Relaxed structures: C8H8Br4

Hydrostatic pressure was applied to C8H8Br4. The atoms and the lattice relaxed at each pressure.

C8H8Br4 (P21/c), relaxed in r2SCAN+D3(BJ):
{"group": "P2_1/c", "cell": {"a": 6.535, "b": 12.346, "c": 8.213, "beta": 127.64}, "sites": [["Br", "4e", 0.1291, 0.2221, 0.0327], ["Br", "4e", 0.2597, 0.5886, 0.4395], ["C", "4e", 0.0927, 0.1193, 0.185], ["C", "4e", 0.2583, 0.508, 0.977], ["C", "4e", 0.2909, 0.0753, 0.3617], ["C", "4e", 0.4333, 0.6068, 0.0342], ["H", "4e", 0.0591, 0.5354, 0.8893], ["H", "4e", 0.3104, 0.0292, 0.6188], ["H", "4e", 0.3647, 0.6501, 0.8926], ["H", "4e", 0.4146, 0.6618, 0.1278]]}

C8H8Br4 (P21/c), relaxed in rVV10:
{"group": "P2_1/c", "cell": {"a": 6.507, "b": 12.334, "c": 8.184, "beta": 127.8}, "sites": [["Br", "4e", 0.1259, 0.2231, 0.0233], ["Br", "4e", 0.2722, 0.5891, 0.449], ["C", "4e", 0.0877, 0.12, 0.1792], ["C", "4e", 0.2537, 0.5084, 0.9741], ["C", "4e", 0.2878, 0.0758, 0.3585], ["C", "4e", 0.4325, 0.6076, 0.0348], ["H", "4e", 0.052, 0.5365, 0.8833], ["H", "4e", 0.303, 0.0292, 0.6164], ["H", "4e", 0.3641, 0.6521, 0.8925], ["H", "4e", 0.413, 0.6626, 0.1296]]}

C8H8Br4 (P21/c), relaxed in HSE06+D3(BJ):
{"group": "P2_1/c", "cell": {"a": 6.541, "b": 12.387, "c": 8.259, "beta": 128.26}, "sites": [["Br", "4e", 0.1282, 0.2211, 0.0348], ["Br", "4e", 0.2611, 0.5895, 0.4411], ["C", "4e", 0.0913, 0.1194, 0.1849], ["C", "4e", 0.2576, 0.5077, 0.9754], ["C", "4e", 0.2906, 0.0752, 0.3615], ["C", "4e", 0.4322, 0.6059, 0.0334], ["H", "4e", 0.0567, 0.5345, 0.886], ["H", "4e", 0.3099, 0.0294, 0.6168], ["H", "4e", 0.3621, 0.6495, 0.8923], ["H", "4e", 0.4144, 0.6604, 0.1271]]}

C8H8Br4 (P21/c), at 0.5 GPa, relaxed in r2SCAN+D3(BJ):
{"group": "P2_1/c", "cell": {"a": 6.468, "b": 12.179, "c": 8.073, "beta": 127.4}, "sites": [["Br", "4e", 0.1238, 0.2234, 0.0239], ["Br", "4e", 0.2664, 0.588, 0.4452], ["C", "4e", 0.0876, 0.1193, 0.179], ["C", "4e", 0.2554, 0.5095, 0.9755], ["C", "4e", 0.2875, 0.075, 0.358], ["C", "4e", 0.4357, 0.6083, 0.0367], ["H", "4e", 0.0558, 0.5386, 0.8862], ["H", "4e", 0.304, 0.0287, 0.6179], ["H", "4e", 0.3698, 0.6531, 0.8946], ["H", "4e", 0.4175, 0.6639, 0.1326]]}

C8H8Br4 (P21/c), at 0.5 GPa, relaxed in rVV10:
{"group": "P2_1/c", "cell": {"a": 6.436, "b": 12.261, "c": 8.017, "beta": 127.48}, "sites": [["Br", "4e", 0.123, 0.2244, 0.0146], ["Br", "4e", 0.2788, 0.5888, 0.4576], ["C", "4e", 0.0834, 0.1197, 0.1717], ["C", "4e", 0.2489, 0.5102, 0.9698], ["C", "4e", 0.2844, 0.0747, 0.3529], ["C", "4e", 0.4346, 0.6083, 0.0374], ["H", "4e", 0.0471, 0.5403, 0.8752], ["H", "4e", 0.2908, 0.028, 0.6118], ["H", "4e", 0.3713, 0.6545, 0.8953], ["H", "4e", 0.4143, 0.6631, 0.1347]]}

C8H8Br4 (P21/c), at 0.5 GPa, relaxed in HSE06+D3(BJ):
{"group": "P2_1/c", "cell": {"a": 6.457, "b": 12.223, "c": 8.104, "beta": 127.9}, "sites": [["Br", "4e", 0.1248, 0.2228, 0.0269], ["Br", "4e", 0.2678, 0.5892, 0.4471], ["C", "4e", 0.087, 0.1198, 0.1793], ["C", "4e", 0.2541, 0.509, 0.9738], ["C", "4e", 0.2877, 0.0752, 0.3583], ["C", "4e", 0.4334, 0.6075, 0.035], ["H", "4e", 0.0523, 0.5372, 0.8826], ["H", "4e", 0.3032, 0.0288, 0.6162], ["H", "4e", 0.3659, 0.6522, 0.8929], ["H", "4e", 0.4152, 0.6628, 0.1305]]}

C8H8Br4 (P21/c), at 1 GPa, relaxed in r2SCAN+D3(BJ):
{"group": "P2_1/c", "cell": {"a": 6.407, "b": 12.089, "c": 7.947, "beta": 127.24}, "sites": [["Br", "4e", 0.1201, 0.2241, 0.0157], ["Br", "4e", 0.2731, 0.5881, 0.4513], ["C", "4e", 0.0831, 0.1192, 0.1728], ["C", "4e", 0.2518, 0.5106, 0.9729], ["C", "4e", 0.2845, 0.0744, 0.3537], ["C", "4e", 0.4373, 0.609, 0.0396], ["H", "4e", 0.0517, 0.5412, 0.8809], ["H", "4e", 0.2956, 0.0285, 0.6153], ["H", "4e", 0.3743, 0.6555, 0.8975], ["H", "4e", 0.4191, 0.6643, 0.138]]}

C8H8Br4 (P21/c), at 1 GPa, relaxed in rVV10:
{"group": "P2_1/c", "cell": {"a": 6.387, "b": 12.154, "c": 7.946, "beta": 127.39}, "sites": [["Br", "4e", 0.1211, 0.2249, 0.0095], ["Br", "4e", 0.2834, 0.5896, 0.4599], ["C", "4e", 0.0807, 0.1201, 0.1684], ["C", "4e", 0.2469, 0.5105, 0.9692], ["C", "4e", 0.2829, 0.0749, 0.3512], ["C", "4e", 0.4347, 0.6091, 0.0388], ["H", "4e", 0.0441, 0.5412, 0.8734], ["H", "4e", 0.2874, 0.0284, 0.6115], ["H", "4e", 0.3719, 0.6562, 0.8963], ["H", "4e", 0.4145, 0.664, 0.1374]]}

C8H8Br4 (P21/c), at 1 GPa, relaxed in HSE06+D3(BJ):
{"group": "P2_1/c", "cell": {"a": 6.392, "b": 12.105, "c": 7.964, "beta": 127.61}, "sites": [["Br", "4e", 0.1207, 0.2238, 0.0183], ["Br", "4e", 0.274, 0.5889, 0.4529], ["C", "4e", 0.0825, 0.1196, 0.1729], ["C", "4e", 0.2507, 0.5103, 0.9715], ["C", "4e", 0.2846, 0.0746, 0.3539], ["C", "4e", 0.4357, 0.6084, 0.0384], ["H", "4e", 0.0488, 0.5403, 0.8779], ["H", "4e", 0.2945, 0.0286, 0.6137], ["H", "4e", 0.3716, 0.6551, 0.8966], ["H", "4e", 0.4177, 0.6634, 0.1368]]}

C8H8Br4 (P21/c), at 1.5 GPa, relaxed in r2SCAN+D3(BJ):
{"group": "P2_1/c", "cell": {"a": 6.356, "b": 12.012, "c": 7.859, "beta": 127.11}, "sites": [["Br", "4e", 0.1183, 0.2248, 0.0105], ["Br", "4e", 0.278, 0.5886, 0.4552], ["C", "4e", 0.0802, 0.1194, 0.1688], ["C", "4e", 0.249, 0.5113, 0.9713], ["C", "4e", 0.2827, 0.0743, 0.3513], ["C", "4e", 0.4378, 0.6096, 0.0408], ["H", "4e", 0.0482, 0.5428, 0.8773], ["H", "4e", 0.29, 0.0282, 0.6138], ["H", "4e", 0.3764, 0.657, 0.8985], ["H", "4e", 0.4194, 0.665, 0.1406]]}

C8H8Br4 (P21/c), at 1.5 GPa, relaxed in rVV10:
{"group": "P2_1/c", "cell": {"a": 6.35, "b": 12.064, "c": 7.873, "beta": 127.28}, "sites": [["Br", "4e", 0.1185, 0.2255, 0.0049], ["Br", "4e", 0.287, 0.5899, 0.462], ["C", "4e", 0.0779, 0.1202, 0.1652], ["C", "4e", 0.2453, 0.5111, 0.9685], ["C", "4e", 0.2812, 0.0748, 0.3493], ["C", "4e", 0.4358, 0.6098, 0.0405], ["H", "4e", 0.0423, 0.5427, 0.8718], ["H", "4e", 0.284, 0.0284, 0.6111], ["H", "4e", 0.3742, 0.6579, 0.898], ["H", "4e", 0.416, 0.6647, 0.1408]]}

C8H8Br4 (P21/c), at 1.5 GPa, relaxed in HSE06+D3(BJ):
{"group": "P2_1/c", "cell": {"a": 6.338, "b": 12.023, "c": 7.871, "beta": 127.46}, "sites": [["Br", "4e", 0.1188, 0.2246, 0.013], ["Br", "4e", 0.2791, 0.5894, 0.4568], ["C", "4e", 0.0795, 0.1199, 0.1689], ["C", "4e", 0.2479, 0.511, 0.9699], ["C", "4e", 0.2826, 0.0744, 0.3514], ["C", "4e", 0.4361, 0.6091, 0.0398], ["H", "4e", 0.0452, 0.5419, 0.8743], ["H", "4e", 0.2888, 0.0283, 0.6122], ["H", "4e", 0.3738, 0.6567, 0.8976], ["H", "4e", 0.4178, 0.6642, 0.1396]]}

C8H8Br4 (P21/c), at 2 GPa, relaxed in r2SCAN+D3(BJ):
{"group": "P2_1/c", "cell": {"a": 6.316, "b": 11.94, "c": 7.786, "beta": 127.05}, "sites": [["Br", "4e", 0.116, 0.2254, 0.0057], ["Br", "4e", 0.2824, 0.5889, 0.4589], ["C", "4e", 0.0773, 0.1194, 0.1649], ["C", "4e", 0.2467, 0.512, 0.9697], ["C", "4e", 0.2808, 0.074, 0.3487], ["C", "4e", 0.4387, 0.6102, 0.0426], ["H", "4e", 0.0455, 0.5444, 0.874], ["H", "4e", 0.2847, 0.0281, 0.612], ["H", "4e", 0.3791, 0.6586, 0.9004], ["H", "4e", 0.4203, 0.6653, 0.1439]]}

C8H8Br4 (P21/c), at 2 GPa, relaxed in rVV10:
{"group": "P2_1/c", "cell": {"a": 6.308, "b": 12.013, "c": 7.803, "beta": 127.2}, "sites": [["Br", "4e", 0.1175, 0.2261, 0.0007], ["Br", "4e", 0.2912, 0.5903, 0.4661], ["C", "4e", 0.0755, 0.1202, 0.1614], ["C", "4e", 0.2427, 0.5118, 0.9665], ["C", "4e", 0.2796, 0.0745, 0.3467], ["C", "4e", 0.4362, 0.6102, 0.0418], ["H", "4e", 0.0391, 0.5442, 0.8677], ["H", "4e", 0.278, 0.0281, 0.6087], ["H", "4e", 0.3764, 0.6592, 0.8994], ["H", "4e", 0.416, 0.6649, 0.1433]]}

C8H8Br4 (P21/c), at 2 GPa, relaxed in HSE06+D3(BJ):
{"group": "P2_1/c", "cell": {"a": 6.297, "b": 11.937, "c": 7.798, "beta": 127.36}, "sites": [["Br", "4e", 0.1164, 0.2252, 0.008], ["Br", "4e", 0.2833, 0.5897, 0.4599], ["C", "4e", 0.0767, 0.12, 0.1653], ["C", "4e", 0.2459, 0.5116, 0.9687], ["C", "4e", 0.2809, 0.0743, 0.3491], ["C", "4e", 0.437, 0.6098, 0.0414], ["H", "4e", 0.0427, 0.5434, 0.8718], ["H", "4e", 0.2844, 0.0283, 0.6111], ["H", "4e", 0.3761, 0.6584, 0.8992], ["H", "4e", 0.4188, 0.6648, 0.1427]]}
